Relaxed structures: Zn2SnGeO6

In Zn2SnGeO6, every Ge atom was replaced by Si or Hf. Each began in the structure of Zn2SnGeO6, and the atoms and the lattice relaxed within its symmetry.

Zn2SnGeO6 (R3), relaxed in vdW-DF (SIESTA):
{"group": "R3", "cell": {"a": 5.322, "c": 13.973}, "sites": [["Ge", "3a", 0, 0, 0.502], ["O", "9b", 0.0376, 0.6975, 0.5675], ["O", "9b", 0.0498, 0.3734, 0.0727], ["Sn", "3a", 0, 0, 0.0053], ["Zn", "3a", 0, 0, 0.2818], ["Zn", "3a", 0, 0, 0.785]]}

Zn2SnSiO6 (R3), relaxed in r2SCAN (VASP):
{"group": "R3", "cell": {"a": 5.069, "c": 13.259}, "sites": [["O", "9b", 0.0235, 0.2944, 0.5875], ["O", "9b", 0.054, 0.7045, 0.0976], ["Si", "3a", 0, 0, 0.5024], ["Sn", "3a", 0, 0, 0.9991], ["Zn", "3a", 0, 0, 0.2219], ["Zn", "3a", 0, 0, 0.7265]]}

Zn2SnSiO6 (R3), relaxed in vdW-DF (SIESTA):
{"group": "R3", "cell": {"a": 5.217, "c": 13.562}, "sites": [["O", "9b", 0.0191, 0.2899, 0.5882], ["O", "9b", 0.0528, 0.7037, 0.0985], ["Si", "3a", 0, 0, 0.5009], ["Sn", "3a", 0, 0, 0.9969], ["Zn", "3a", 0, 0, 0.2211], ["Zn", "3a", 0, 0, 0.7262]]}

Zn2SnHfO6 (R3), relaxed in r2SCAN (VASP):
{"group": "R3", "cell": {"a": 5.275, "c": 14.192}, "sites": [["Hf", "3a", 0, 0, 0.4983], ["O", "9b", 0.0149, 0.7007, 0.0943], ["O", "9b", 0.0166, 0.3138, 0.5954], ["Sn", "3a", 0, 0, 0.0009], ["Zn", "3a", 0, 0, 0.2221], ["Zn", "3a", 0, 0, 0.715]]}

Zn2SnHfO6 (R3), relaxed in vdW-DF (SIESTA):
{"group": "R3", "cell": {"a": 5.426, "c": 14.485}, "sites": [["Hf", "3a", 0, 0, 0.4966], ["O", "9b", 0.0153, 0.3093, 0.595], ["O", "9b", 0.0169, 0.7005, 0.0946], ["Sn", "3a", 0, 0, 0.9995], ["Zn", "3a", 0, 0, 0.2245], ["Zn", "3a", 0, 0, 0.7157]]}

Zn2SnSiO6 (R3), held on the lattice of Zn2SnGeO6, relaxed in r2SCAN (VASP):
{"group": "R3", "cell": {"a": 5.153, "c": 13.574}, "sites": [["O", "9b", 0.0155, 0.6281, 0.235], ["O", "9b", 0.0626, 0.3722, 0.0791], ["Si", "3a", 0, 0, 0.4973], ["Sn", "3a", 0, 0, 0.0012], ["Zn", "3a", 0, 0, 0.2739], ["Zn", "3a", 0, 0, 0.7802]]}

Zn2SnSiO6 (R3), held on the lattice of Zn2SnGeO6, relaxed in vdW-DF (SIESTA):
{"group": "R3", "cell": {"a": 5.324, "c": 13.972}, "sites": [["O", "9b", 0.0176, 0.2886, 0.5889], ["O", "9b", 0.0523, 0.7039, 0.1002], ["Si", "3a", 0, 0, 0.5008], ["Sn", "3a", 0, 0, 0.9958], ["Zn", "3a", 0, 0, 0.2174], ["Zn", "3a", 0, 0, 0.7239]]}
